Computed properties of Hf3Cu4Ga2 (P-62m)

Hf3Cu4Ga2 was modelled from Hf3Cu4Ge2 (P-62m) by replacing Ge by Ga.

Method
r2SCAN: meta-GGA DFT (VASP), gave the structure
LDA: plane-wave DFT (VASP), relaxed for itself
PET-OMAD-S: machine-learned potential, relaxed for itself

Computing times, on virtual CPUs of a shared server
Method | k-points | One run
r2SCAN (VASP) | 6×6×8 | not given
r2SCAN (GPAW) | 6×6×8 | 8.7 min on 8 CPUs
LDA (VASP) | 6×6×8 | not given
PET-OMAD-S | n/a | under 1 s on 1 CPU
One run is the wall time to compute the 9-atom cell from scratch, at fixed geometry with those k-points, plus any analysis of its bands, orbitals and charges, which differs between methods.

The density of states is a broadened average over interpolated bands, and can be 20% or more from the value at the Fermi level itself.

Structure
The crystal is hexagonal (P-62m). Its primitive cell in POSCAR format:
Hf3Cu4Ga2
1.0
3.2034 0 5.5485
3.2034 0 -5.5485
0 3.9178 0
Cu Ga Hf
4 2 3
Direct
0 0 0.5
0.238 0 0
0.762 0.762 0
0 0.238 0
0.6667 0.3333 0
0.3333 0.6667 0
0 0.5945 0.5
0.4055 0.4055 0.5
0.5945 0 0.5

Properties
Property | r2SCAN | LDA | PET-OMAD-S
Formation energy (eV/atom) | −0.363 | −0.367 | −0.345
Volume per atom (Å³) | 15.47 | 14.80 | 15.32
Bulk modulus (GPa) | n/a | n/a | 131
Density of states at E_F (states/eV per atom) | 0.45 | 0.49 | n/a

It has no band gap in r2SCAN, and the states at the Fermi level are mainly Hf d and Cu d.

Stability
At 0 K, PET-OMAD-S finds no imaginary vibration in a supercell of 72 atoms.